Relaxed structures: GeS2

Films of GeS2 with (100) faces were cut to different thicknesses. Each has the bulk's composition, and bare surfaces. The in-plane lattice was held at the bulk's, and all atoms relaxed.

The (100) surface of GeS2 (Fdd2), 6.4 Å film, relaxed in r2SCAN:
21
Lattice="12.0228 0.0541 0 -2.6484 7.474 0 0 0 19.3678" pbc="T T F"
S 2.878 3.965 6.692
S 6.589 3.215 6.974
Ge 4.884 4.509 6.987
S 7.411 6.57 7.649
S 5.351 6.524 7.709
S 9.962 4.176 7.864
Ge 7.874 4.524 8.428
S 0.769 2.458 8.83
S 1.122 6.125 8.904
Ge 2.402 4.111 9.148
Ge -1.12 3.161 9.684
Ge 7.568 1.736 10.22
S 9.878 1.479 10.538
S 7.294 4.106 10.464
Ge 0.408 6.085 10.94
S -0.994 4.5 11.504
S 2.128 0.492 11.719
S 3.758 1.754 11.659
Ge 5.389 0.482 12.381
S 2.231 5.877 12.394
S 7.29 1.322 12.676

The (100) surface of GeS2 (Fdd2), 6.4 Å film, relaxed in PBEsol:
21
Lattice="11.9587 0.0028 0 -2.6664 7.5248 0 0 0 19.3678" pbc="T T F"
S 6.63 3.263 6.899
S 2.851 3.799 6.938
Ge 4.853 4.469 7.06
S 7.299 6.621 7.715
S 9.946 4.255 7.854
S 5.252 6.478 7.879
Ge 7.844 4.561 8.412
S 0.761 2.503 8.9
S 1.108 6.131 8.937
Ge 2.385 4.147 9.333
Ge -1.149 3.243 9.684
Ge 7.495 1.723 10.035
S 7.238 4.068 10.431
S 9.791 1.468 10.467
Ge 0.326 6.132 10.956
S 3.8 1.728 11.489
S -1.114 4.571 11.513
S 2.12 0.551 11.652
Ge 5.374 0.419 12.308
S 7.352 1.159 12.43
S 2.087 5.888 12.469

The (100) surface of GeS2 (Fdd2), 6.4 Å film, relaxed in HSE06:
21
Lattice="12.1284 -0.116 0 -2.7791 7.8427 0 0 0 19.3678" pbc="T T F"
S 2.937 4.109 6.827
S 6.663 3.41 6.895
Ge 4.94 4.658 7.111
S 7.467 6.698 7.8
S 10.022 4.253 7.866
S 5.413 6.628 7.925
Ge 7.938 4.61 8.431
S 0.713 2.671 8.885
S 1.074 6.307 8.929
Ge 2.343 4.31 9.26
Ge -1.198 3.381 9.684
Ge 7.594 1.757 10.107
S 7.323 4.108 10.439
S 9.893 1.511 10.482
Ge 0.28 6.31 10.937
S 3.75 1.625 11.442
S -1.114 4.721 11.502
S 2.11 0.386 11.568
Ge 5.358 0.392 12.257
S 7.26 1.227 12.541
S 2.026 6.18 12.473

The (100) surface of GeS2 (Fdd2), 9.2 Å film, relaxed in r2SCAN:
30
Lattice="12.0228 0.0541 0 -2.6484 7.474 0 0 0 22.1158" pbc="T T F"
S 2.68 3.705 6.688
Ge 4.642 4.338 7.017
S 6.413 3.12 7.212
S 4.961 6.424 7.578
S 7.017 6.591 7.583
S 9.752 4.709 7.885
Ge 7.64 4.632 8.446
S 0.458 2.501 8.9
S 0.89 6.097 8.856
Ge 2.174 4.094 9.186
Ge 10.655 3.52 9.586
S 9.27 1.77 9.813
S 6.978 4.528 10.558
S 6.03 0.971 10.658
Ge 0.299 6.171 10.95
Ge 7.635 2.461 11.166
S -1.305 4.681 11.458
S 2.291 0.764 11.558
S 1.934 5.48 12.302
Ge 3.319 7.23 12.53
Ge 9.51 0.385 12.93
S 5.145 6.265 13.216
S 8.226 2.387 13.26
Ge 2.952 0.868 13.67
S 5.065 0.945 14.231
S 0.274 2.66 14.538
S 2.33 2.827 14.533
S -0.922 6.83 14.904
Ge -0.045 0.574 15.099
S 7.367 7.469 15.428

The (100) surface of GeS2 (Fdd2), 9.2 Å film, relaxed in PBEsol:
30
Lattice="11.9587 0.0028 0 -2.6664 7.5248 0 0 0 22.1158" pbc="T T F"
S 2.67 3.491 7.017
Ge 4.64 4.223 7.144
S 6.497 3.106 7.253
S 4.856 6.32 7.742
S 6.893 6.611 7.687
S 9.753 4.904 8.013
Ge 7.625 4.665 8.517
S 0.841 6.066 8.905
S 0.436 2.519 9.02
Ge 2.151 4.107 9.404
Ge 10.585 3.571 9.643
S 9.147 1.842 9.713
S 5.972 0.948 10.549
S 6.881 4.558 10.61
Ge 0.219 6.231 10.991
Ge 7.532 2.47 11.125
S 2.235 0.795 11.505
S -1.34 4.709 11.567
S 1.834 5.603 12.403
Ge 3.272 7.332 12.473
Ge 9.464 0.346 12.712
S 5.082 6.283 13.096
S 8.154 2.305 13.211
Ge 2.979 0.901 13.599
S 5.106 1.14 14.102
S 0.21 2.556 14.374
S 2.247 2.847 14.429
S -0.816 6.867 14.862
Ge -0.007 0.459 14.972
S 7.316 7.255 15.099

The (100) surface of GeS2 (Fdd2), 9.2 Å film, relaxed in HSE06:
30
Lattice="12.1284 -0.116 0 -2.7791 7.8427 0 0 0 22.1158" pbc="T T F"
S 2.666 3.943 6.657
Ge 4.618 4.522 7.117
S 6.371 3.279 7.242
S 4.948 6.563 7.794
S 7 6.712 7.847
S 9.709 4.759 7.922
Ge 7.616 4.692 8.553
S 0.356 2.717 8.79
S 0.824 6.285 8.817
Ge 2.078 4.275 9.142
Ge 10.69 3.56 9.564
S 9.359 1.78 9.834
S 6.146 0.884 10.67
S 7.017 4.47 10.67
Ge 0.261 6.381 10.917
Ge 7.715 2.401 11.199
S 2.343 0.607 11.446
S -1.308 4.864 11.446
S 1.905 5.759 12.282
Ge 3.237 7.539 12.551
Ge 9.532 0.296 12.974
S 8.278 2.306 13.299
S 5.031 6.58 13.326
Ge 2.942 0.829 13.563
S 5.035 0.896 14.193
S 0.273 2.7 14.321
S 2.325 2.849 14.269
S -1.082 7.258 14.874
Ge -0.057 0.659 14.999
S 10.12 -0.037 15.459

The (100) surface of GeS2 (Fdd2), 11.9 Å film, relaxed in r2SCAN:
39
Lattice="12.0228 0.0541 0 -2.6484 7.474 0 0 0 24.8638" pbc="T T F"
S 2.805 4.429 6.167
S 7.059 6.548 7.647
S 6.036 3.181 7.673
S 9.661 4.215 7.717
Ge 4.325 4.593 7.836
Ge 1.974 4.407 8.268
S 5.136 6.623 8.389
Ge 7.614 4.576 8.497
S 0.897 6.349 8.599
S 0.678 2.622 8.673
Ge 10.789 3.479 9.514
S 9.726 1.659 10.273
S 6.153 1.339 10.7
S 7.504 4.663 10.718
Ge 0.557 6.212 10.787
Ge 7.932 2.553 11.27
S -0.994 4.708 11.313
S 2.565 0.783 11.388
S 2.356 5.524 11.905
Ge 3.391 7.422 12.432
S 5.39 6.6 12.959
S 8.213 2.785 13.476
S 11.155 0.601 13.551
Ge 2.929 0.78 13.594
Ge 9.003 0.793 14.076
S 1.932 2.689 14.146
S 5.076 0.957 14.164
S -0.551 6.43 14.591
Ge -2.522 7.174 15.35
S 8.521 5.401 16.191
S 8.652 0.685 16.265
Ge 1.902 2.552 16.367
S 2.538 5.702 16.475
Ge 6.39 5.972 16.595
Ge 4.447 4.636 17.028
S 0.54 0.983 17.147
S 4.006 2.462 17.191
S 1.092 4.433 17.217
S 5.731 5.466 18.697

The (100) surface of GeS2 (Fdd2), 11.9 Å film, relaxed in PBEsol:
39
Lattice="11.9587 0.0028 0 -2.6664 7.5248 0 0 0 24.8638" pbc="T T F"
S 2.787 4.443 6.251
S 7.032 6.565 7.737
S 5.994 3.187 7.758
S 9.622 4.192 7.769
Ge 4.302 4.626 7.929
Ge 1.949 4.421 8.36
S 5.132 6.643 8.528
Ge 7.583 4.578 8.568
S 0.824 6.341 8.632
S 0.679 2.626 8.801
Ge 10.715 3.463 9.593
S 9.664 1.616 10.318
S 6.076 1.316 10.676
S 7.47 4.654 10.791
Ge 0.51 6.231 10.829
Ge 7.856 2.519 11.287
S 2.596 0.787 11.366
S -1.057 4.753 11.396
S 2.302 5.543 11.959
Ge 3.335 7.464 12.432
S 5.347 6.622 12.905
S 11.12 0.598 13.467
S 8.113 2.742 13.498
Ge 2.936 0.775 13.577
Ge 8.972 0.76 14.035
S 1.892 2.677 14.073
S 5.077 0.962 14.187
S -0.566 6.46 14.546
Ge -2.545 7.234 15.271
S 8.445 5.378 16.063
S 8.659 0.648 16.232
Ge 1.851 2.547 16.295
S 2.455 5.695 16.335
Ge 6.328 5.973 16.504
Ge 4.371 4.651 16.935
S 0.511 0.964 17.094
S 3.962 2.467 17.106
S 1.029 4.437 17.127
S 5.663 5.462 18.612

The (100) surface of GeS2 (Fdd2), 11.9 Å film, relaxed in HSE06:
39
Lattice="12.1284 -0.116 0 -2.7791 7.8427 0 0 0 24.8638" pbc="T T F"
S 2.793 4.635 6.193
S 5.946 3.296 7.776
S 9.58 4.256 7.775
Ge 4.268 4.748 7.899
S 7.053 6.638 7.858
Ge 1.898 4.619 8.265
S 5.109 6.733 8.52
Ge 7.56 4.624 8.627
S 0.838 6.569 8.569
S 0.563 2.867 8.664
Ge 10.792 3.558 9.529
S 9.816 1.705 10.319
S 6.254 1.254 10.715
Ge 0.494 6.466 10.756
S 7.516 4.616 10.851
S 2.648 0.68 11.319
Ge 7.992 2.501 11.332
S -1.084 4.995 11.295
S 2.292 5.798 11.883
Ge 3.316 7.697 12.432
S 5.307 6.866 12.981
Ge 2.956 0.716 13.532
S 8.254 2.667 13.544
S 11.214 0.526 13.569
S 1.993 2.659 14.013
Ge 9.063 0.675 14.107
S 5.091 0.842 14.149
S -0.74 6.792 14.545
Ge -2.665 7.617 15.335
Ge 1.955 2.638 16.237
S 8.496 5.678 16.2
S 8.731 0.538 16.295
S 2.531 5.819 16.344
Ge 6.356 6.198 16.598
S 1.08 4.521 17.006
Ge 4.434 4.806 16.965
S 0.617 1.08 17.088
S 4.044 2.623 17.088
S 5.65 5.648 18.671
